Magnetic moments of Sr3Mn10O17 (R-3m)

The starting structure is that of Ba3Co10O17 (R-3m), with Co replaced by Mn, and Ba replaced by Sr.

VASP relaxed the atoms and the lattice in PBE+U, with PBE PAW potentials (O, Mn_pv, Sr_sv), a 520 eV cutoff, Gaussian smearing of 0.05 eV, U = 3.9 eV on Mn d and 5×5×5 k-points along the computed cell's own vectors. r2SCAN was run once at that geometry, with no U, from the same starting spins. The spins are collinear and spin–orbit coupling is left out, so no moment has an orbital part. An atom's moment is the part within a sphere round it, so the atoms' moments needn't add up to the cell's. In a test, such moments on V to Ni lay typically 0.2 to 0.4 μB from measured ordered moments. In a test, a search of spin orders like the one below ended with antiparallel spins for three in four known antiferromagnets, and with parallel ones for seven in eight ferromagnets.

Computing times, on virtual CPUs of a shared Intel Xeon server
Method | k-points | Work | Runs | Total CPU time
PBE+U (VASP) | 5×5×5 | 1 cell of 30 atoms, relaxed | 6 | 30 h
r2SCAN (VASP) | 5×5×5 | 1 cell of 30 atoms, fixed geometry | 1 | 4.4 h
A total includes any relaxation, mostly from another method's geometry, and further runs for band edges, spin states, other properties or references, whose cells and meshes can differ.

A machine-learned potential finds that the relaxed structure, once disturbed, distorts and gains about 11 meV per atom or more. In a metal, r2SCAN tends to overstate moments. The PBE+U formation energy is against the pure elements, each relaxed by the same method but with no U on Mn. It includes the fitted corrections of Wang et al. (2021) that the Materials Project uses: −0.687 eV for each O and −1.668 eV for each Mn. In a test on known compounds, such values lay typically 0.05 eV per atom from measured enthalpies, and over 0.18 in one case of ten. It doesn't show whether the crystal is stable against other compounds.

The crystal is trigonal (R-3m). Its 30-atom cell in fractional coordinates:
a, b, c = 5.884, 5.884, 13.35 Å; α, β, γ = 90°, 102.73°, 120°
O 0.3009 0.6504 0.4173
O 0.7287 0.8643 0.593
O 0.6991 0.3496 0.5827
O 0.2331 0.8836 0.5827
O 0.7669 0.6504 0.4173
O 0.6995 0.1126 0.812
O 0.2251 0.1126 0.812
O 0 0.5 0
O 0.5 0.5 0
O 0.7749 0.8874 0.188
O 0.3005 0.8874 0.188
O 0.7669 0.1164 0.4173
O 0.2331 0.3496 0.5827
O 0.6995 0.5869 0.812
O 0.5 0 0
O 0.2713 0.1357 0.407
O 0.3005 0.4131 0.188
Mn 0.5 0 0.5
Mn 0.4682 0.2341 0.7023
Mn 0.3905 0.6953 0.0858
Mn 0.6095 0.3047 0.9142
Mn 0.5318 0.7659 0.2977
Mn 0 0 0.5
Mn 0.8294 0.9147 0.7441
Mn 0.1706 0.0853 0.2559
Mn 0.5 0.5 0.5
Mn 0 0.5 0.5
Sr 0.7702 0.3851 0.1553
Sr 0.2298 0.6149 0.8447
Sr 0 0 0

Spin moments in μB, in the same order of atoms:
PBE+U: −0.06 0.02 −0.06 −0.06 −0.06 −0.04 −0.04 −0.05 −0.05 −0.04 −0.04 −0.06 −0.06 −0.04 −0.05 0.02 −0.04 3.77 4.48 3.98 3.98 4.48 3.77 4.31 4.31 3.77 4.36 0.00 0.00 0.01
r2SCAN: 0.02 0.11 0.02 0.02 0.02 0.05 0.05 0.02 0.02 0.05 0.05 0.02 0.02 0.05 0.02 0.11 0.05 3.60 4.35 3.80 3.80 4.35 3.60 4.15 4.15 3.60 4.23 0.00 0.00 0.01

Property | Method and value
Net spin moment of the 30-atom cell | PBE+U gives 42.00 μB, r2SCAN gives 42.00 μB
Formation energy | PBE+U gives −2.194 eV/atom
Volume | PBE+U gives 12.90 Å³ per atom

In PBE+U the state given has parallel spins, and no gap or one of under 0.1 eV. Its spins started with sizes of 5 μB on Mn. The crystal was first relaxed from a start with parallel spins, and two other patterns of signs were then tried at that geometry. The first state is the one given. The nearest other had antiparallel spins that don't cancel, with a net moment of 6.27 μB for this cell, and lay within 1 meV per atom of Mn of it, above or below. So small a difference leaves the true order open. The relaxation kept the symmetry of the atoms and their starting spins. Any distortions of under 0.02 Å were then averaged out.